Monoclinic BaSrSb4 from first principles

BaSrSb4 was built from SrSb2 (P21/m) by making a 1 + 1 superlattice of Sr and Ba (010) planes.

We optimised the atoms and lattice with plane-wave r2SCAN in VASP, keeping the symmetry. For comparison we relaxed it with PBEsol (VASP) and the machine-learned potential PET-OMat-S.

Computing times, on virtual CPUs of a shared Intel Xeon server
Method | k-points | One run
r2SCAN (VASP) | 8×7×4 | not given
r2SCAN (GPAW) | 8×7×4 | 4.1 min on 8 CPUs
PBEsol (VASP) | 8×7×4 | not given
SCAN (VASP) | 8×7×4 | not given
MS-PBEl (VASP) | 8×7×4 | not given
HSE06 (VASP) | 8×6×4 | not given
PET-OMat-S | n/a | under 1 s on 1 CPU
One run is the wall time to compute the 6-atom cell from scratch, at fixed geometry with those k-points, plus any analysis of its bands, orbitals and charges, which differs between methods. HSE06 (VASP) takes its exact exchange from every second k-point along each axis.

The density of states is a broadened average over interpolated bands, and can be 20% or more from the value at the Fermi level itself.

The crystal is monoclinic (Pm). Its primitive cell in extended XYZ format, in Å:
6
Lattice="0 0 -4.3631 1.0515 -4.9442 0 -9.537 -0.2189 0" pbc="T T T"
Ba -6.491 -4.623 -1.091
Sr -1.933 -0.527 -3.272
Sb -0.542 -2.814 -1.091
Sb -8.223 -2.417 -3.272
Sb -4.514 -1.671 -1.091
Sb -3.754 -3.438 -3.272

At 0 K, PET-OMat-S finds no imaginary vibration in a supercell of 48 atoms.

Method | Formation energy (eV/atom) | Volume per atom (Å³) | Bulk modulus (GPa) | Density of states within 0.4 eV of E_F (states/eV per atom)
r2SCAN | −0.846 | 34.46 | n/a | 0.17
PBEsol | −0.726 | 32.18 | n/a | 0.31
PET-OMat-S | −0.690 | 34.64 | 29 | n/a

It has no band gap in r2SCAN, and the states at the Fermi level are mainly Sb p.